Relaxed structures: Pt3Si

Biaxial strain was applied to Pt3Si in the (001) plane. Positive strain is tensile. The atoms and the rest of the lattice relaxed, so that the only stress is the imposed one.

Pt3Si (C2/m), -1.5% biaxial strain in the (001) plane, relaxed in r2SCAN:
{"group": "C2/m", "cell": {"a": 7.563, "b": 7.742, "c": 5.407, "beta": 131.84}, "sites": [["Pt", "4g", 0, 0.1843, 0], ["Pt", "4h", 0, 0.2748, 0.5], ["Pt", "4i", 0.219, 0.5, 0.3619], ["Si", "4i", 0.2079, 0.5, 0.9193]]}

Pt3Si (C2/m), -1.5% biaxial strain in the (001) plane, relaxed in PBEsol:
{"group": "C2/m", "cell": {"a": 7.587, "b": 7.661, "c": 5.392, "beta": 132.4}, "sites": [["Pt", "4g", 0, 0.1875, 0], ["Pt", "4h", 0, 0.2727, 0.5], ["Pt", "4i", 0.2196, 0.5, 0.3726], ["Si", "4i", 0.2127, 0.5, 0.9309]]}

Pt3Si (C2/m), -0.75% biaxial strain in the (001) plane, relaxed in r2SCAN:
{"group": "C2/m", "cell": {"a": 7.621, "b": 7.801, "c": 5.397, "beta": 132.38}, "sites": [["Pt", "4g", 0, 0.1834, 0], ["Pt", "4h", 0, 0.2743, 0.5], ["Pt", "4i", 0.2169, 0.5, 0.3598], ["Si", "4i", 0.2099, 0.5, 0.9196]]}

Pt3Si (C2/m), -0.75% biaxial strain in the (001) plane, relaxed in PBEsol:
{"group": "C2/m", "cell": {"a": 7.644, "b": 7.719, "c": 5.384, "beta": 132.97}, "sites": [["Pt", "4g", 0, 0.1867, 0], ["Pt", "4h", 0, 0.272, 0.5], ["Pt", "4i", 0.2171, 0.5, 0.3698], ["Si", "4i", 0.2151, 0.5, 0.9317]]}

Pt3Si (C2/m), +0.75% biaxial strain in the (001) plane, relaxed in r2SCAN:
{"group": "C2/m", "cell": {"a": 7.736, "b": 7.919, "c": 5.383, "beta": 133.43}, "sites": [["Pt", "4g", 0, 0.1823, 0], ["Pt", "4h", 0, 0.2743, 0.5], ["Pt", "4i", 0.2148, 0.5, 0.3572], ["Si", "4i", 0.2138, 0.5, 0.921]]}

Pt3Si (C2/m), +0.75% biaxial strain in the (001) plane, relaxed in PBEsol:
{"group": "C2/m", "cell": {"a": 7.73, "b": 7.836, "c": 5.374, "beta": 133.82}, "sites": [["Pt", "4g", 0, 0.1859, 0], ["Pt", "4h", 0, 0.2719, 0.5], ["Pt", "4i", 0.2142, 0.5, 0.0622], ["Si", "4i", 0.2199, 0.5, 0.5057]]}

Pt3Si (C2/m), +1.5% biaxial strain in the (001) plane, relaxed in r2SCAN:
{"group": "C2/m", "cell": {"a": 7.753, "b": 7.978, "c": 5.378, "beta": 133.62}, "sites": [["Pt", "4g", 0, 0.182, 0], ["Pt", "4h", 0, 0.2748, 0.5], ["Pt", "4i", 0.2145, 0.5, 0.0727], ["Si", "4i", 0.2159, 0.5, 0.5097]]}

Pt3Si (C2/m), +1.5% biaxial strain in the (001) plane, relaxed in PBEsol:
{"group": "C2/m", "cell": {"a": 7.656, "b": 7.894, "c": 5.37, "beta": 133.33}, "sites": [["Pt", "4g", 0, 0.1859, 0], ["Pt", "4h", 0, 0.2723, 0.5], ["Pt", "4i", 0.2138, 0.5, 0.0625], ["Si", "4i", 0.2224, 0.5, 0.5094]]}

Pt3Si (C2/m), +1.5% biaxial strain in the (001) plane, other dimensions held, relaxed in r2SCAN:
{"group": "C2/m", "cell": {"a": 7.794, "b": 7.978, "c": 5.427, "beta": 133.34}, "sites": [["Pt", "4g", 0, 0.1807, 0], ["Pt", "4h", 0, 0.2755, 0.5], ["Pt", "4i", 0.2141, 0.5, 0.3528], ["Si", "4i", 0.2123, 0.5, 0.9176]]}

Pt3Si (C2/m), +1.5% biaxial strain in the (001) plane, other dimensions held, relaxed in PBEsol:
{"group": "C2/m", "cell": {"a": 7.806, "b": 7.894, "c": 5.417, "beta": 133.86}, "sites": [["Pt", "4g", 0, 0.1844, 0], ["Pt", "4h", 0, 0.2727, 0.5], ["Pt", "4i", 0.2136, 0.5, 0.0648], ["Si", "4i", 0.218, 0.5, 0.5057]]}
